Crystal record: La2Mn2O7 (Fd-3m)

La2Mn2O7 was built from Y2Mn2O7 (Fd-3m) by replacing Y by La.

The geometry is from PBEsol (our DFT code, 420 eV cutoff) under symmetry constraints. Single-point runs followed with the hybrid HSE03 (our DFT code) and LDA+U (VASP; U = 4 eV on Mn d).

Computing times, on virtual CPUs of a shared Intel Xeon (Granite Rapids) server
Method | k-points | One run
PBEsol (our DFT code) | 4×4×4 | 1.8 min on 1 CPU
LDA+U (VASP) | 4×4×4 | not given
r2SCAN+rVV10 (our DFT code) | 4×4×4 | 1.9 min on 1 CPU
HSE03 (our DFT code) | 2×2×2 | 2.7 min on 4 CPUs
One run is the wall time to compute the 22-atom cell from scratch, at fixed geometry with those k-points, plus any analysis of its bands, orbitals and charges, which differs between methods.

The HSE03 k-mesh misses a band edge, which was reached by a step of 0.20 eV along the PBEsol bands. The formation energy's elemental references include antiferromagnetic fcc Mn. Bulk La2Mn2O7 was computed with parallel spins. At its relaxed geometry under PBEsol, the lower of two antiparallel starts ends within 15 meV per magnetic atom, so the true order is left open. A review of the runs doubts the band gap from HSE03 (our DFT code), as the step to a band edge, which was taken from another method's bands, may not hold here.

Band gap (eV): PBEsol gives 0.79, HSE03 gives 1.83, LDA+U gives 0.94
Formation energy (eV/atom): PBEsol gives −2.547
Spin moment per atom (μB): PBEsol gives 0.55, HSE03 gives 0.55, LDA+U gives 0.55
Volume per atom (Å³): PBEsol gives 12.04

In PBEsol the valence edge is mainly O p and Mn d; the conduction edge is mainly Mn d.

At 0 K, PBEsol finds no imaginary vibration at the zone centre.

The crystal is cubic (Fd-3m). Its primitive cell in POSCAR format:
La2Mn2O7
1.0
0 5.0969 5.0969
5.0969 0 5.0969
5.0969 5.0969 0
O Mn La
14 4 4
Direct
0.5 0.5 0.5
0.75 0.75 0.75
0.804 0.804 0.196
0.054 0.054 0.446
0.196 0.804 0.196
0.196 0.804 0.804
0.804 0.196 0.196
0.804 0.196 0.804
0.196 0.196 0.804
0.446 0.054 0.054
0.054 0.446 0.446
0.446 0.446 0.054
0.446 0.054 0.446
0.054 0.446 0.054
0.125 0.125 0.125
0.625 0.125 0.125
0.125 0.125 0.625
0.125 0.625 0.125
0.625 0.625 0.625
0.125 0.625 0.625
0.625 0.625 0.125
0.625 0.125 0.625